Relaxed structures: SrCaAu2Ga2

A uniaxial stress strained SrCaAu2Ga2 along [1-100]. Positive strain is tensile. The atoms and the rest of the lattice relaxed, so that the only stress is the imposed one.

SrCaAu2Ga2 (P-3m1), relaxed in HSE06 (our DFT code):
{"group": "P-3m1", "cell": {"a": 4.607, "c": 7.652}, "sites": [["Au", "2d", "1/3", "2/3", 0.2847], ["Ca", "1b", 0, 0, 0.5], ["Ga", "2d", "1/3", "2/3", 0.7146], ["Sr", "1a", 0, 0, 0]]}

SrCaAu2Ga2 (P-3m1), relaxed in HISS (our DFT code):
{"group": "P-3m1", "cell": {"a": 4.6, "c": 7.632}, "sites": [["Au", "2d", "1/3", "2/3", 0.285], ["Ca", "1b", 0, 0, 0.5], ["Ga", "2d", "1/3", "2/3", 0.7141], ["Sr", "1a", 0, 0, 0]]}

SrCaAu2Ga2 (P-3m1), -1.5% uniaxial strain along [1-100], relaxed in r2SCAN (our DFT code):
{"group": "C2/m", "cell": {"a": 7.803, "b": 4.592, "c": 7.725, "beta": 90.06}, "sites": [["Au", "4i", 0.1678, 0.5, 0.7178], ["Ca", "2c", 0, 0, 0.5], ["Ga", "4i", 0.1663, 0.5, 0.2829], ["Sr", "2a", 0, 0, 0]]}

SrCaAu2Ga2 (P-3m1), -1.5% uniaxial strain along [1-100], relaxed in PBEsol (our DFT code):
{"group": "C2/m", "cell": {"a": 7.771, "b": 4.575, "c": 7.545, "beta": 90.07}, "sites": [["Au", "4i", 0.1678, 0.5, 0.7168], ["Ca", "2c", 0, 0, 0.5], ["Ga", "4i", 0.1664, 0.5, 0.2841], ["Sr", "2a", 0, 0, 0]]}

SrCaAu2Ga2 (P-3m1), -1.5% uniaxial strain along [1-100], relaxed in HSE06 (our DFT code):
{"group": "C2/m", "cell": {"a": 7.858, "b": 4.627, "c": 7.713, "beta": 90.07}, "sites": [["Au", "4i", 0.1678, 0.5, 0.7167], ["Ca", "2c", 0, 0, 0.5], ["Ga", "4i", 0.166, 0.5, 0.2839], ["Sr", "2a", 0, 0, 0]]}

SrCaAu2Ga2 (P-3m1), -1.5% uniaxial strain along [1-100], relaxed in HISS (our DFT code):
{"group": "C2/m", "cell": {"a": 7.848, "b": 4.619, "c": 7.694, "beta": 90.08}, "sites": [["Au", "4i", 0.1678, 0.5, 0.7163], ["Ca", "2c", 0, 0, 0.5], ["Ga", "4i", 0.166, 0.5, 0.2845], ["Sr", "2a", 0, 0, 0]]}

SrCaAu2Ga2 (P-3m1), -0.75% uniaxial strain along [1-100], relaxed in r2SCAN (our DFT code):
{"group": "C2/m", "cell": {"a": 7.863, "b": 4.584, "c": 7.693, "beta": 90.03}, "sites": [["Au", "4i", 0.1672, 0.5, 0.7173], ["Ca", "2c", 0, 0, 0.5], ["Ga", "4i", 0.1664, 0.5, 0.2834], ["Sr", "2a", 0, 0, 0]]}

SrCaAu2Ga2 (P-3m1), -0.75% uniaxial strain along [1-100], relaxed in PBEsol (our DFT code):
{"group": "C2/m", "cell": {"a": 7.83, "b": 4.566, "c": 7.518, "beta": 90.04}, "sites": [["Au", "4i", 0.1672, 0.5, 0.7163], ["Ca", "2c", 0, 0, 0.5], ["Ga", "4i", 0.1665, 0.5, 0.2846], ["Sr", "2a", 0, 0, 0]]}

SrCaAu2Ga2 (P-3m1), -0.75% uniaxial strain along [1-100], relaxed in HSE06 (our DFT code):
{"group": "C2/m", "cell": {"a": 7.918, "b": 4.619, "c": 7.679, "beta": 90.04}, "sites": [["Au", "4i", 0.1673, 0.5, 0.7159], ["Ca", "2c", 0, 0, 0.5], ["Ga", "4i", 0.1663, 0.5, 0.2847], ["Sr", "2a", 0, 0, 0]]}

SrCaAu2Ga2 (P-3m1), -0.75% uniaxial strain along [1-100], relaxed in HISS (our DFT code):
{"group": "C2/m", "cell": {"a": 7.908, "b": 4.612, "c": 7.658, "beta": 90.04}, "sites": [["Au", "4i", 0.1673, 0.5, 0.7155], ["Ca", "2c", 0, 0, 0.5], ["Ga", "4i", 0.1663, 0.5, 0.2853], ["Sr", "2a", 0, 0, 0]]}

SrCaAu2Ga2 (P-3m1), +0.75% uniaxial strain along [1-100], relaxed in r2SCAN (our DFT code):
{"group": "C2/m", "cell": {"a": 7.982, "b": 4.563, "c": 7.651, "beta": 90.04}, "sites": [["Au", "4i", 0.1661, 0.5, 0.2835], ["Ca", "2c", 0, 0, 0.5], ["Ga", "4i", 0.167, 0.5, 0.7158], ["Sr", "2a", 0, 0, 0]]}

SrCaAu2Ga2 (P-3m1), +0.75% uniaxial strain along [1-100], relaxed in PBEsol (our DFT code):
{"group": "C2/m", "cell": {"a": 7.948, "b": 4.544, "c": 7.482, "beta": 90.04}, "sites": [["Au", "4i", 0.1661, 0.5, 0.2845], ["Ca", "2c", 0, 0, 0.5], ["Ga", "4i", 0.1669, 0.5, 0.7146], ["Sr", "2a", 0, 0, 0]]}

SrCaAu2Ga2 (P-3m1), +0.75% uniaxial strain along [1-100], relaxed in mBEEF (VASP):
{"group": "C2/m", "cell": {"a": 7.94, "b": 4.45, "c": 8.127, "beta": 90.4}, "sites": [["Au", "4i", 0.1593, 0.5, 0.271], ["Ca", "2c", 0, 0, 0.5], ["Ga", "4i", 0.1742, 0.5, 0.7316], ["Sr", "2a", 0, 0, 0]]}

SrCaAu2Ga2 (P-3m1), +0.75% uniaxial strain along [1-100], relaxed in HSE06 (our DFT code):
{"group": "C2/m", "cell": {"a": 8.037, "b": 4.594, "c": 7.634, "beta": 90.04}, "sites": [["Au", "4i", 0.1661, 0.5, 0.2852], ["Ca", "2c", 0, 0, 0.5], ["Ga", "4i", 0.1671, 0.5, 0.7141], ["Sr", "2a", 0, 0, 0]]}

SrCaAu2Ga2 (P-3m1), +0.75% uniaxial strain along [1-100], relaxed in HISS (our DFT code):
{"group": "C2/m", "cell": {"a": 8.027, "b": 4.586, "c": 7.62, "beta": 90.04}, "sites": [["Au", "4i", 0.1661, 0.5, 0.2854], ["Ca", "2c", 0, 0, 0.5], ["Ga", "4i", 0.1671, 0.5, 0.7136], ["Sr", "2a", 0, 0, 0]]}

SrCaAu2Ga2 (P-3m1), +1.5% uniaxial strain along [1-100], relaxed in r2SCAN (our DFT code):
{"group": "C2/m", "cell": {"a": 8.041, "b": 4.552, "c": 7.636, "beta": 90.07}, "sites": [["Au", "4i", 0.1657, 0.5, 0.2839], ["Ca", "2c", 0, 0, 0.5], ["Ga", "4i", 0.1673, 0.5, 0.7154], ["Sr", "2a", 0, 0, 0]]}

SrCaAu2Ga2 (P-3m1), +1.5% uniaxial strain along [1-100], relaxed in PBEsol (our DFT code):
{"group": "C2/m", "cell": {"a": 8.008, "b": 4.533, "c": 7.466, "beta": 90.08}, "sites": [["Au", "4i", 0.1657, 0.5, 0.2849], ["Ca", "2c", 0, 0, 0.5], ["Ga", "4i", 0.1671, 0.5, 0.7142], ["Sr", "2a", 0, 0, 0]]}

SrCaAu2Ga2 (P-3m1), +1.5% uniaxial strain along [1-100], relaxed in HSE06 (our DFT code):
{"group": "C2/m", "cell": {"a": 8.097, "b": 4.58, "c": 7.62, "beta": 90.08}, "sites": [["Au", "4i", 0.1656, 0.5, 0.2856], ["Ca", "2c", 0, 0, 0.5], ["Ga", "4i", 0.1676, 0.5, 0.7136], ["Sr", "2a", 0, 0, 0]]}

SrCaAu2Ga2 (P-3m1), +1.5% uniaxial strain along [1-100], relaxed in HISS (our DFT code):
{"group": "C2/m", "cell": {"a": 8.087, "b": 4.571, "c": 7.613, "beta": 90.08}, "sites": [["Au", "4i", 0.1656, 0.5, 0.2858], ["Ca", "2c", 0, 0, 0.5], ["Ga", "4i", 0.1677, 0.5, 0.7132], ["Sr", "2a", 0, 0, 0]]}

SrCaAu2Ga2 (P-3m1), +1.5% uniaxial strain along [1-100], other dimensions held, relaxed in r2SCAN (our DFT code):
{"group": "C2/m", "cell": {"a": 8.041, "b": 4.574, "c": 7.669, "beta": 90.0}, "sites": [["Au", "4i", 0.166, 0.5, 0.7157], ["Ca", "2c", 0, 0, 0.5], ["Ga", "4i", 0.1671, 0.5, 0.285], ["Sr", "2a", 0, 0, 0]]}

SrCaAu2Ga2 (P-3m1), +1.5% uniaxial strain along [1-100], other dimensions held, relaxed in PBEsol (our DFT code):
{"group": "C2/m", "cell": {"a": 8.008, "b": 4.555, "c": 7.498, "beta": 90.0}, "sites": [["Au", "4i", 0.166, 0.5, 0.7146], ["Ca", "2c", 0, 0, 0.5], ["Ga", "4i", 0.167, 0.5, 0.2863], ["Sr", "2a", 0, 0, 0]]}

SrCaAu2Ga2 (P-3m1), +1.5% uniaxial strain along [1-100], other dimensions held, relaxed in HSE06 (our DFT code):
{"group": "C2/m", "cell": {"a": 8.097, "b": 4.606, "c": 7.659, "beta": 90.0}, "sites": [["Au", "4i", 0.1659, 0.5, 0.714], ["Ca", "2c", 0, 0, 0.5], ["Ga", "4i", 0.1673, 0.5, 0.2867], ["Sr", "2a", 0, 0, 0]]}

SrCaAu2Ga2 (P-3m1), +1.5% uniaxial strain along [1-100], other dimensions held, relaxed in HISS (our DFT code):
{"group": "C2/m", "cell": {"a": 8.087, "b": 4.6, "c": 7.635, "beta": 90.0}, "sites": [["Au", "4i", 0.1659, 0.5, 0.7137], ["Ca", "2c", 0, 0, 0.5], ["Ga", "4i", 0.1673, 0.5, 0.2872], ["Sr", "2a", 0, 0, 0]]}
